Hexagonal V2WP3 from first principles

V2WP3 was built from WN (P-6m2) by replacing 66.7% of the W by V in an ordered pattern, then replacing N by P.

Method
r2SCAN: meta-GGA DFT (VASP), gave the structure
PBEsol: plane-wave DFT (VASP), relaxed for itself
PET-OMAD-S: machine-learned potential, relaxed for itself
LAK: meta-GGA DFT (VASP), relaxed for itself

Computing times, on virtual CPUs of a shared server
Method | k-points | One run
r2SCAN (VASP) | 6×6×5 | not given
r2SCAN (GPAW) | 6×6×5 | 26 min on 8 CPUs
PBEsol (VASP) | 6×6×5 | not given
LAK (VASP) | 6×6×5 | not given
PET-OMAD-S | n/a | under 1 s on 1 CPU
One run is the wall time to compute the 12-atom cell from scratch, at fixed geometry with those k-points, plus any analysis of its bands, orbitals and charges, which differs between methods.

The density of states is a broadened average over interpolated bands, and can be 20% or more from the value at the Fermi level itself. The formation energy's elemental references include orthorhombic P.

Structure
data_V2WP3
_symmetry_space_group_name_H-M 'P-62c'
_symmetry_Int_Tables_number 190
_cell_length_a 5.492
_cell_length_b 5.492
_cell_length_c 6.296
_cell_angle_alpha 90
_cell_angle_beta 90
_cell_angle_gamma 120
loop_
_atom_site_label
_atom_site_fract_x
_atom_site_fract_y
_atom_site_fract_z
P1 0 0.6725 0
V1 0.6667 0.3333 0.25
W1 0.3333 0.6667 0.25
V2 0 0 0.25

Properties
Property | r2SCAN | PBEsol | PET-OMAD-S | LAK
Formation energy (eV/atom) | −0.749 | −0.801 | −0.828 | −0.659
Volume per atom (Å³) | 13.71 | 13.43 | 13.36 | 13.96
Bulk modulus (GPa) | n/a | n/a | 200 | n/a
Density of states within 0.4 eV of E_F (states/eV per atom) | 0.45 | 0.45 | n/a | 0.45

It has no band gap in r2SCAN, and the states at the Fermi level are mainly V d.

Stability
At 0 K, PET-OMAD-S finds no imaginary vibration in a supercell of 48 atoms.